Relaxed structures: Pd3Fe

One point defect at a time was put into Pd3Fe: Fe vacancy; Pd-on-Fe antisite; Fe-on-Pd antisite. The perfect cell has 32 atoms. Its lattice was held, and the atoms relaxed.

A neutral Fe vacancy in Pd3Fe (Pm-3m), 32-atom cell, spin-polarized, relaxed in PBEsol (Quantum ESPRESSO):
{"group": "Pm-3m", "cell": {"a": 7.665}, "sites": [["Fe", "1b", 0.5, 0.5, 0.5], ["Fe", "3c", 0, 0.5, 0.5], ["Fe", "3d", 0, 0, 0.5], ["Pd", "12i", 0, 0.2503, 0.2503], ["Pd", "12j", 0.25, 0.25, 0.5]]}

A neutral Pd-on-Fe antisite in Pd3Fe (Pm-3m), 32-atom cell, spin-polarized, relaxed in PBEsol (Quantum ESPRESSO):
{"group": "Pm-3m", "cell": {"a": 7.665}, "sites": [["Fe", "1b", 0.5, 0.5, 0.5], ["Fe", "3c", 0, 0.5, 0.5], ["Fe", "3d", 0, 0, 0.5], ["Pd", "1a", 0, 0, 0], ["Pd", "12i", 0, 0.2533, 0.2533], ["Pd", "12j", 0.2508, 0.2508, 0.5]]}

A neutral Fe-on-Pd antisite in Pd3Fe (Pm-3m), 32-atom cell, spin-polarized, relaxed in PBEsol (Quantum ESPRESSO):
{"group": "P4/mmm", "cell": {"a": 7.665, "c": 7.665}, "sites": [["Fe", "1a", 0, 0, 0], ["Fe", "4j", 0.2491, 0.2491, 0], ["Fe", "4k", 0.2495, 0.2495, 0.5], ["Pd", "1b", 0, 0, 0.5], ["Pd", "1c", 0.5, 0.5, 0], ["Pd", "1d", 0.5, 0.5, 0.5], ["Pd", "2e", 0, 0.5, 0.5], ["Pd", "2f", 0, 0.5, 0], ["Pd", "8s", 0, 0.2479, 0.2441], ["Pd", "8t", 0.2494, 0.5, 0.2507]]}
